Relaxed structures: Pd3Cu2In

Films of Pd3Cu2In with (010) faces were cut to different thicknesses. Each has the bulk's composition, and bare surfaces. Indices refer to the conventional cell of the ordered crystal (C2/m). On the tetragonal axes of the simpler crystal in which Cu and In aren't told apart, (010) is of the type {110}. The in-plane lattice was held at the bulk's, and all atoms relaxed.

Pd3Cu2In (Cmmm), relaxed in PBEsol:
{"group": "Cmmm", "cell": {"a": 4.124, "b": 12.388, "c": 6.706}, "sites": [["Cu", "2b", 0, 0.5, 0], ["Cu", "2c", 0, 0.5, 0.5], ["Cu", "4i", 0, 0.1692, 0], ["In", "4j", 0, 0.1568, 0.5], ["Pd", "4k", 0, 0, 0.2264], ["Pd", "8n", 0, 0.3345, 0.2361]]}

The (010) surface of Pd3Cu2In (Cmmm), 6.2 Å film, relaxed in r2SCAN:
12
Lattice="6.6719 0.0049 0 -0.0031 4.1725 0 0 0 17.1791" pbc="T T F"
In 3.334 2.089 6.33
Pd 1.615 0.001 6.624
Pd 5.056 0.004 6.624
Cu -0.002 2.086 6.669
Cu 0 0 8.59
Cu 3.336 0.002 8.59
Pd 1.695 2.088 8.59
Pd 4.973 2.09 8.59
Cu -0.002 2.086 10.51
Pd 1.615 0.001 10.555
Pd 5.056 0.004 10.555
In 3.334 2.089 10.85

The (010) surface of Pd3Cu2In (Cmmm), 6.2 Å film, relaxed in PBEsol:
12
Lattice="6.7062 0.0049 0 -0.003 4.1242 0 0 0 17.1791" pbc="T T F"
In 3.352 2.065 6.343
Pd 1.62 0.001 6.648
Pd 5.086 0.004 6.648
Cu -0.002 2.062 6.701
Cu 0 0 8.59
Cu 3.353 0.002 8.59
Pd 1.715 2.063 8.59
Pd 4.989 2.066 8.59
Pd 1.62 0.001 10.531
Pd 5.086 0.004 10.531
Cu -0.002 2.062 10.478
In 3.352 2.065 10.836

The (010) surface of Pd3Cu2In (Cmmm), 12.3 Å film, relaxed in r2SCAN:
24
Lattice="6.6719 0.0049 0 -0.0031 4.1725 0 0 0 23.343" pbc="T T F"
In 3.334 2.089 6.347
Cu -0.002 2.086 6.517
Pd 1.612 0.001 6.58
Pd 5.06 0.004 6.58
Pd 1.566 2.087 8.526
Pd 5.103 2.09 8.526
Cu 0 0 8.556
Cu 3.336 0.002 8.556
In 3.334 2.089 10.513
Pd 1.57 0.001 10.619
Pd 5.102 0.004 10.619
Cu -0.002 2.086 10.633
Cu 0 0 12.71
Pd 1.569 2.087 12.724
Pd 5.1 2.09 12.724
In 3.336 0.002 12.83
Pd 1.567 0.001 14.817
Pd 5.104 0.004 14.817
Cu -0.002 2.086 14.787
Cu 3.334 2.089 14.787
Cu 0 0 16.826
Pd 1.61 2.087 16.763
Pd 5.059 2.09 16.763
In 3.336 0.002 16.996

The (010) surface of Pd3Cu2In (Cmmm), 12.3 Å film, relaxed in PBEsol:
24
Lattice="6.7062 0.0049 0 -0.003 4.1242 0 0 0 23.343" pbc="T T F"
In 3.352 2.065 6.406
Pd 1.613 0.001 6.64
Pd 5.093 0.004 6.64
Cu -0.002 2.062 6.575
Cu 0 0 8.596
Cu 3.353 0.002 8.588
Pd 1.576 2.063 8.562
Pd 5.128 2.066 8.562
In 3.352 2.065 10.526
Pd 1.577 0.001 10.632
Pd 5.129 0.004 10.632
Cu -0.002 2.062 10.643
Cu 0 0 12.7
Pd 1.576 2.063 12.711
Pd 5.127 2.066 12.711
In 3.353 0.002 12.817
Cu -0.002 2.062 14.747
Pd 1.577 0.001 14.781
Pd 5.129 0.004 14.781
Cu 3.352 2.065 14.755
Pd 1.611 2.063 16.703
Pd 5.092 2.066 16.703
Cu 0 0 16.768
In 3.353 0.002 16.937

The (010) surface of Pd3Cu2In (Cmmm), 18.5 Å film, relaxed in r2SCAN:
36
Lattice="6.6719 0.0049 0 -0.0031 4.1725 0 0 0 29.5069" pbc="T T F"
In 3.334 2.089 6.299
Pd 1.609 0.001 6.528
Pd 5.063 0.004 6.528
Cu -0.002 2.086 6.472
Cu 0 0 8.507
Cu 3.336 0.002 8.497
Pd 1.57 2.087 8.476
Pd 5.098 2.09 8.476
In 3.334 2.089 10.47
Pd 1.58 0.001 10.562
Pd 5.092 0.004 10.562
Cu -0.002 2.086 10.582
Cu 0 0 12.626
Pd 1.571 2.087 12.676
Pd 5.098 2.09 12.676
In 3.336 0.002 12.794
Pd 1.506 0.001 14.753
Pd 5.166 0.004 14.753
Cu -0.002 2.086 14.753
Cu 3.334 2.089 14.753
In 3.336 0.002 16.713
Pd 1.571 2.087 16.831
Pd 5.098 2.09 16.831
Cu 0 0 16.88
Pd 1.58 0.001 18.945
Pd 5.092 0.004 18.945
Cu -0.002 2.086 18.925
In 3.334 2.089 19.037
Cu 0 0 21
Cu 3.336 0.002 21.01
Pd 1.57 2.087 21.031
Pd 5.098 2.09 21.031
Pd 1.609 0.001 22.979
Pd 5.063 0.004 22.979
Cu -0.002 2.086 23.035
In 3.334 2.089 23.208

The (010) surface of Pd3Cu2In (Cmmm), 18.5 Å film, relaxed in PBEsol:
36
Lattice="6.7062 0.0051 0 -0.003 4.1242 0 0 0 29.5069" pbc="T T F"
In 3.352 2.065 6.398
Pd 1.608 0.001 6.626
Pd 5.098 0.004 6.626
Cu -0.001 2.062 6.564
Pd 1.579 2.063 8.55
Pd 5.125 2.066 8.55
Cu 0 0 8.586
Cu 3.353 0.003 8.565
In 3.352 2.065 10.519
Pd 1.588 0.001 10.612
Pd 5.118 0.004 10.612
Cu -0.001 2.062 10.629
Cu 0 0 12.651
Pd 1.576 2.063 12.7
Pd 5.127 2.066 12.7
In 3.353 0.003 12.819
Pd 1.511 0.001 14.753
Pd 5.195 0.004 14.753
Cu -0.001 2.062 14.753
Cu 3.352 2.065 14.753
In 3.353 0.003 16.688
Pd 1.576 2.063 16.807
Pd 5.127 2.066 16.807
Cu 0 0 16.856
Pd 1.588 0.001 18.895
Pd 5.118 0.004 18.895
Cu -0.001 2.062 18.878
In 3.352 2.065 18.988
Cu 0 0 20.921
Cu 3.353 0.003 20.942
Pd 1.579 2.063 20.957
Pd 5.125 2.066 20.957
Pd 1.608 0.001 22.881
Pd 5.098 0.004 22.881
Cu -0.001 2.062 22.943
In 3.352 2.065 23.108
